Crystal record: Ru5Cu3 (P-6m2)

Ru5Cu3 was built from Ru5Pt3 (P-6m2; itself made from Ru by substitution) by replacing Pt by Cu.

Method
r2SCAN: meta-GGA DFT (our DFT code), gave the structure
HSE06: hybrid DFT (our DFT code), at the r2SCAN geometry
PBEsol: plane-wave DFT (our DFT code), relaxed for itself
PET-OMAD-S: machine-learned potential, relaxed for itself

Computing times, on virtual CPUs of a shared AMD EPYC server
Method | k-points | One run
r2SCAN (our DFT code) | 15×15×2 | 65 s on 1 CPU
PBEsol (our DFT code) | 15×15×2 | 54 s on 1 CPU
SCAN (GPAW) | 15×15×2 | not given
r2SCAN-L (VASP) | 15×15×2 | not given
HSE06 (our DFT code) | 12×12×2 | 46 s on 6 CPUs
HSEsol (our DFT code) | 12×12×2 | 46 s on 6 CPUs
PET-OMAD-S | n/a | under 1 s on 1 CPU
PBEsol+DMFT (w2dynamics) | 20×20×4 | not given
One run is the wall time to compute the 8-atom cell from scratch, at fixed geometry with those k-points, plus any analysis of its bands, orbitals and charges, which differs between methods. DMFT's k-points and times are for primitive cells, which can have fewer atoms, and one run covers its bands and all the iterations of its loop.

HSE06 tends to make a metal's bands too wide and its moments too large, so a GGA is often nearer to measurement. The density of states is a broadened average over interpolated bands, and can be 20% or more from the value at the Fermi level itself.

Structure
The crystal is hexagonal (P-6m2). Its primitive cell in extended XYZ format, in Å:
8
Lattice="2.6737 0 0 -1.3369 2.3155 0 0 0 16.7642" pbc="T T T"
Ru 0 1.544 12.522
Ru 1.337 0.772 14.6
Ru 0 1.544 0
Ru 1.337 0.772 2.164
Ru 0 1.544 4.242
Cu 1.337 0.772 6.391
Cu 0 1.544 8.382
Cu 1.337 0.772 10.374

Stability
At 0 K, PBEsol finds no imaginary vibration at the zone centre. In r2SCAN it is unstable against its elements.

Properties
Property | Method and value
Formation energy (eV/atom) | r2SCAN gives 0.085, PBEsol gives 0.085, PET-OMAD-S gives 0.084
Volume per atom (Å³) | r2SCAN gives 12.97, PBEsol gives 12.81, PET-OMAD-S gives 12.81
Bulk modulus (GPa) | PBEsol gives 254, PET-OMAD-S gives 232
Density of states at E_F (states/eV per atom) | r2SCAN gives 0.69, HSE06 gives 0.54, PBEsol gives 0.70
Shear modulus (GPa) | PBEsol gives 122, PET-OMAD-S gives 115
Debye temperature from elasticity (K) | PBEsol gives 468, PET-OMAD-S gives 453
Highest phonon at Γ (cm⁻¹) | PBEsol gives 273, PET-OMAD-S gives 269

It has no band gap in r2SCAN, and the states at the Fermi level are mainly Ru d. It has none in HSE06 or HSEsol either. Dynamical mean-field theory (PBEsol+DMFT in w2dynamics; U = 4.7 eV and J = 0.62 eV on Ru d) describes the paramagnet at 600 K. Such results depend on U and J. The paramagnet is a Fermi liquid. It has a mass enhancement of 1.2 and no large unscreened d moment.